Cd2Zn2SeS3 (C2)

Cd2Zn2SeS3 was derived from MgZnSe2 (I-42d) by replacing 75% of the Se by S in an ordered pattern, then replacing Mg by Cd.

How was it computed?
We optimised the atoms and lattice with plane-wave r2SCAN, keeping the symmetry. We then ran the hybrid HSE06 on the result. For comparison we relaxed it with PBEsol.

Computing times, on virtual CPUs of a shared AMD EPYC server
Method | k-points | One run
r2SCAN | 6×6×6 | 2 min on 1 CPU
PBEsol | 6×6×6 | 93 s on 1 CPU
r2SCAN+D3(BJ) | 6×6×6 | 57 s on 1 CPU
DSH | 3×3×3 | 69 s on 1 CPU
HSE06 | 3×3×3 | 67 s on 1 CPU
One run is the wall time to compute the 8-atom cell from scratch, at fixed geometry with those k-points, plus any analysis of its bands, orbitals and charges, which differs between methods. One run of DSH leaves out the run for its permittivity. Semilocal runs correct the energies, forces and stresses of HSE06 for a coarse k-mesh, and a single run's time leaves them out.

The formation energy's elemental references include the S8 molecule. The HSE06 k-mesh is coarse, which can put its gap about 0.05 eV off.

Where are the atoms?
data_Cd2Zn2SeS3
_symmetry_space_group_name_H-M 'C2'
_symmetry_Int_Tables_number 5
_cell_length_a 12.582
_cell_length_b 5.724
_cell_length_c 5.73
_cell_angle_alpha 90
_cell_angle_beta 116.63
_cell_angle_gamma 90
loop_
_atom_site_label
_atom_site_fract_x
_atom_site_fract_y
_atom_site_fract_z
Cd1 0.1276 0.1165 0.3712
Zn1 0.3712 0.132 0.1125
S1 0.2499 0.376 0.2201
S2 0 0.8457 0
Se1 0 0.4054 0.5

Zn has 3 S at 2.34 to 2.35 and 1 Se at 2.45 Å; Cd has 3 S at 2.54 to 2.55 and 1 Se at 2.63 Å.

What is known of its stability?
At 0 K, r2SCAN finds no imaginary vibration at the zone centre.

What does the calculation predict?
Property | Method and value
Band gap (eV) | r2SCAN gives 1.79, HSE06 gives 2.37, PBEsol gives 1.23
Formation energy (eV/atom) | r2SCAN gives −0.875, PBEsol gives −0.699
Volume per atom (Å³) | r2SCAN gives 23.05, PBEsol gives 22.54
Mean static permittivity | r2SCAN gives 9.3
Bulk modulus (GPa) | PBEsol gives 66
Harmonic-mean electron mass (m_e) | r2SCAN gives 0.155, HSE06 gives 0.166, PBEsol gives 0.120

In r2SCAN the gap is direct; the valence edge is mainly S p and Se p; the conduction edge is mainly Cd s, Zn s and S s.